Crystal record: W3VS4Se4 (P-6m2)

W3VS4Se4 was modelled from W3MoS4Se4 (P-6m2; itself made from WS2 by substitution) by replacing Mo by V.

PBE+D3(BJ): plane-wave DFT (VASP), gave the structure

Computing times, on virtual CPUs of a shared server
Method | k-points | One run
PBE+D3(BJ) (VASP) | 11×11×1 | 3.7 min on 16 CPUs
One run is the wall time to compute the 12-atom cell from scratch, at fixed geometry with those k-points, plus any analysis of its bands, orbitals and charges, which differs between methods.

The density of states is a broadened average over interpolated bands, and can be 20% or more from the value at the Fermi level itself. The formation energy's elemental references include the S8 molecule. The spins were started parallel, and another order may lie lower.

The crystal is hexagonal (P-6m2). Its primitive cell in extended XYZ format, in Å:
12
Lattice="3.2165 0 0 -1.6082 2.7856 0 0 0 24.5187" pbc="T T T"
S 0 1.857 23.062
S 0 1.857 1.456
S 0 1.857 10.707
S 0 1.857 13.812
Se 1.608 0.929 16.773
Se 1.608 0.929 20.193
Se 1.608 0.929 4.325
Se 1.608 0.929 7.746
V 1.608 0.929 0
W 0 1.857 18.484
W 0 1.857 6.035
W 1.608 0.929 12.259

Formation energy (eV/atom): PBE+D3(BJ) gives −0.752
Spin moment per atom (μB): PBE+D3(BJ) gives 0.06
Volume per atom (Å³): PBE+D3(BJ) gives 18.31
Density of states within 0.4 eV of E_F (states/eV per atom): PBE+D3(BJ) gives 0.21

It has no band gap in PBE+D3(BJ).